Orthorhombic Sc2TaNbO8 from first principles

This crystal was derived from YTaO4 (Cmmm; itself made from AlTaO4 by substitution) by replacing Y by Sc, then replacing 50% of the Ta by Nb in an ordered pattern.

The geometry is from PBEsol (VASP, 520 eV cutoff) under symmetry constraints. Single-point runs followed with G0W0@PBE (VASP) and rSCAN (GPAW). Values from the machine-learned potential SevenNet-0 follow a separate relaxation.

Computing times, on virtual CPUs of a shared server
Method | k-points | One run
PBEsol (VASP) | 5×5×5 | not given
rSCAN (GPAW) | 5×5×5 | 27 min on 8 CPUs
B3LYP (VASP) | 3×3×3 | not given
G0W0@PBE (VASP) | 2×2×2 | not given
SevenNet-0 | n/a | under 1 s on 1 CPU
One run is the wall time to compute the 12-atom cell from scratch, at fixed geometry with those k-points, plus any analysis of its bands, orbitals and charges, which differs between methods.

The G0W0@PBE gap is rough, as its k-mesh is coarse.

data_Sc2TaNbO8
_symmetry_space_group_name_H-M 'Immm'
_symmetry_Int_Tables_number 71
_cell_length_a 6.223
_cell_length_b 6.653
_cell_length_c 6.843
_cell_angle_alpha 90
_cell_angle_beta 90
_cell_angle_gamma 90
loop_
_atom_site_label
_atom_site_fract_x
_atom_site_fract_y
_atom_site_fract_z
O1 0 0.2928 0
O2 0 0.2054 0.5
O3 0.2506 0 0.187
Sc1 0.2496 0 0.5
Nb1 0 0 0
Ta1 0.5 0 0

Sc has 6 O at 2.07 to 2.14 Å; Ta has 6 O at 1.96 to 2.01 Å; Nb has 6 O at 1.95 to 2.02 Å.

At 0 K, PBEsol finds it unstable, with imaginary vibration at the zone centre (down to 62i cm⁻¹).

Band gap (eV): PBEsol gives 2.24, G0W0@PBE gives 3.69, rSCAN gives 2.69
Formation energy (eV/atom): PBEsol gives −3.189, SevenNet-0 gives −3.102
Volume per atom (Å³): PBEsol gives 11.80, SevenNet-0 gives 12.29
Bulk modulus (GPa): PBEsol gives 201, SevenNet-0 gives 179
Harmonic-mean electron mass (m_e): PBEsol gives 0.892
Harmonic-mean hole mass (m_e): PBEsol gives 2.09
Mean electronic permittivity: PBEsol gives 5.59
Shear modulus (GPa): PBEsol gives 94, SevenNet-0 gives 78
Debye temperature from elasticity (K): PBEsol gives 589, SevenNet-0 gives 543

In PBEsol the valence edge is mainly O p.